Relaxed structures: K2PbCd2Te4

A uniaxial stress strained K2PbCd2Te4 along [100]. Positive strain is tensile. Indices refer to the conventional cell of the ordered crystal (C2/m). The atoms and the rest of the lattice relaxed, so that the only stress is the imposed one.

K2PbCd2Te4 (C2/m), -2% uniaxial strain along [100], relaxed in HSE06 (VASP):
{"group": "C2/m", "cell": {"a": 16.938, "b": 4.646, "c": 8.633, "beta": 109.04}, "sites": [["Cd", "4i", 0.1704, 0.5, 0.9836], ["K", "4i", 0.1235, 0, 0.5508], ["Pb", "2a", 0, 0, 0], ["Te", "4i", 0.0147, 0.5, 0.7451], ["Te", "4i", 0.2064, 0, 0.1948]]}

K2PbCd2Te4 (C2/m), -2% uniaxial strain along [100], relaxed in PBEsol (Quantum ESPRESSO):
{"group": "C2/m", "cell": {"a": 16.58, "b": 4.584, "c": 8.461, "beta": 108.92}, "sites": [["Cd", "4i", 0.1707, 0.5, 0.9835], ["K", "4i", 0.1252, 0, 0.5574], ["Pb", "2a", 0, 0, 0], ["Te", "4i", 0.0127, 0.5, 0.7397], ["Te", "4i", 0.2058, 0, 0.2]]}

K2PbCd2Te4 (C2/m), -2% uniaxial strain along [100], relaxed in r2SCAN (VASP):
{"group": "C2/m", "cell": {"a": 16.912, "b": 4.642, "c": 8.629, "beta": 109.51}, "sites": [["Cd", "4i", 0.1707, 0.5, 0.9843], ["K", "4i", 0.124, 0, 0.5518], ["Pb", "2a", 0, 0, 0], ["Te", "4i", 0.0141, 0.5, 0.7435], ["Te", "4i", 0.2076, 0, 0.1978]]}

K2PbCd2Te4 (C2/m), -1% uniaxial strain along [100], relaxed in HSE06 (VASP):
{"group": "C2/m", "cell": {"a": 17.111, "b": 4.637, "c": 8.637, "beta": 109.37}, "sites": [["Cd", "4i", 0.1706, 0.5, 0.9824], ["K", "4i", 0.1231, 0, 0.5501], ["Pb", "2a", 0, 0, 0], ["Te", "4i", 0.0153, 0.5, 0.7453], ["Te", "4i", 0.2065, 0, 0.1942]]}

K2PbCd2Te4 (C2/m), -1% uniaxial strain along [100], relaxed in PBEsol (Quantum ESPRESSO):
{"group": "C2/m", "cell": {"a": 16.749, "b": 4.574, "c": 8.466, "beta": 109.26}, "sites": [["Cd", "4i", 0.171, 0.5, 0.982], ["K", "4i", 0.1248, 0, 0.5567], ["Pb", "2a", 0, 0, 0], ["Te", "4i", 0.0133, 0.5, 0.7398], ["Te", "4i", 0.2057, 0, 0.1993]]}

K2PbCd2Te4 (C2/m), -1% uniaxial strain along [100], relaxed in r2SCAN (VASP):
{"group": "C2/m", "cell": {"a": 17.085, "b": 4.632, "c": 8.633, "beta": 109.83}, "sites": [["Cd", "4i", 0.1709, 0.5, 0.983], ["K", "4i", 0.1237, 0, 0.5513], ["Pb", "2a", 0, 0, 0], ["Te", "4i", 0.0146, 0.5, 0.7437], ["Te", "4i", 0.2076, 0, 0.1972]]}

K2PbCd2Te4 (C2/m), +1% uniaxial strain along [100], relaxed in HSE06 (VASP):
{"group": "C2/m", "cell": {"a": 17.457, "b": 4.62, "c": 8.646, "beta": 110.02}, "sites": [["Cd", "4i", 0.1711, 0.5, 0.9805], ["K", "4i", 0.1222, 0, 0.5489], ["Pb", "2a", 0, 0, 0], ["Te", "4i", 0.0164, 0.5, 0.7457], ["Te", "4i", 0.2068, 0, 0.1933]]}

K2PbCd2Te4 (C2/m), +1% uniaxial strain along [100], relaxed in PBEsol (Quantum ESPRESSO):
{"group": "C2/m", "cell": {"a": 17.087, "b": 4.557, "c": 8.475, "beta": 109.94}, "sites": [["Cd", "4i", 0.1715, 0.5, 0.9794], ["K", "4i", 0.1241, 0, 0.5555], ["Pb", "2a", 0, 0, 0], ["Te", "4i", 0.0144, 0.5, 0.74], ["Te", "4i", 0.2058, 0, 0.1981]]}

K2PbCd2Te4 (C2/m), +1% uniaxial strain along [100], relaxed in r2SCAN (VASP):
{"group": "C2/m", "cell": {"a": 17.43, "b": 4.616, "c": 8.638, "beta": 110.46}, "sites": [["Cd", "4i", 0.1713, 0.5, 0.981], ["K", "4i", 0.1229, 0, 0.5502], ["Pb", "2a", 0, 0, 0], ["Te", "4i", 0.0157, 0.5, 0.7441], ["Te", "4i", 0.2079, 0, 0.1964]]}

K2PbCd2Te4 (C2/m), +2% uniaxial strain along [100], relaxed in HSE06 (VASP):
{"group": "C2/m", "cell": {"a": 17.63, "b": 4.613, "c": 8.651, "beta": 110.37}, "sites": [["Cd", "4i", 0.1713, 0.5, 0.9797], ["K", "4i", 0.1218, 0, 0.5485], ["Pb", "2a", 0, 0, 0], ["Te", "4i", 0.0168, 0.5, 0.7461], ["Te", "4i", 0.2071, 0, 0.193]]}

K2PbCd2Te4 (C2/m), +2% uniaxial strain along [100], relaxed in PBEsol (Quantum ESPRESSO):
{"group": "C2/m", "cell": {"a": 17.257, "b": 4.549, "c": 8.477, "beta": 110.26}, "sites": [["Cd", "4i", 0.1717, 0.5, 0.9786], ["K", "4i", 0.1236, 0, 0.5547], ["Pb", "2a", 0, 0, 0], ["Te", "4i", 0.015, 0.5, 0.7402], ["Te", "4i", 0.2059, 0, 0.1977]]}

K2PbCd2Te4 (C2/m), +2% uniaxial strain along [100], relaxed in r2SCAN (VASP):
{"group": "C2/m", "cell": {"a": 17.603, "b": 4.608, "c": 8.64, "beta": 110.74}, "sites": [["Cd", "4i", 0.1715, 0.5, 0.9804], ["K", "4i", 0.1225, 0, 0.5496], ["Pb", "2a", 0, 0, 0], ["Te", "4i", 0.0164, 0.5, 0.7444], ["Te", "4i", 0.2081, 0, 0.1961]]}

K2PbCd2Te4 (C2/m), +2% uniaxial strain along [100], other dimensions held, relaxed in HSE06 (VASP):
{"group": "C2/m", "cell": {"a": 17.63, "b": 4.629, "c": 8.662, "beta": 110.05}, "sites": [["Cd", "4i", 0.1712, 0.5, 0.9799], ["K", "4i", 0.1215, 0, 0.5479], ["Pb", "2a", 0, 0, 0], ["Te", "4i", 0.0173, 0.5, 0.7467], ["Te", "4i", 0.2067, 0, 0.192]]}

K2PbCd2Te4 (C2/m), +2% uniaxial strain along [100], other dimensions held, relaxed in PBEsol (Quantum ESPRESSO):
{"group": "C2/m", "cell": {"a": 17.257, "b": 4.565, "c": 8.489, "beta": 109.97}, "sites": [["Cd", "4i", 0.1715, 0.5, 0.9788], ["K", "4i", 0.1235, 0, 0.5541], ["Pb", "2a", 0, 0, 0], ["Te", "4i", 0.0154, 0.5, 0.7409], ["Te", "4i", 0.2055, 0, 0.1965]]}

K2PbCd2Te4 (C2/m), +2% uniaxial strain along [100], other dimensions held, relaxed in r2SCAN (VASP):
{"group": "C2/m", "cell": {"a": 17.603, "b": 4.623, "c": 8.656, "beta": 110.51}, "sites": [["Cd", "4i", 0.1714, 0.5, 0.9804], ["K", "4i", 0.1225, 0, 0.5494], ["Pb", "2a", 0, 0, 0], ["Te", "4i", 0.0166, 0.5, 0.745], ["Te", "4i", 0.2077, 0, 0.1949]]}
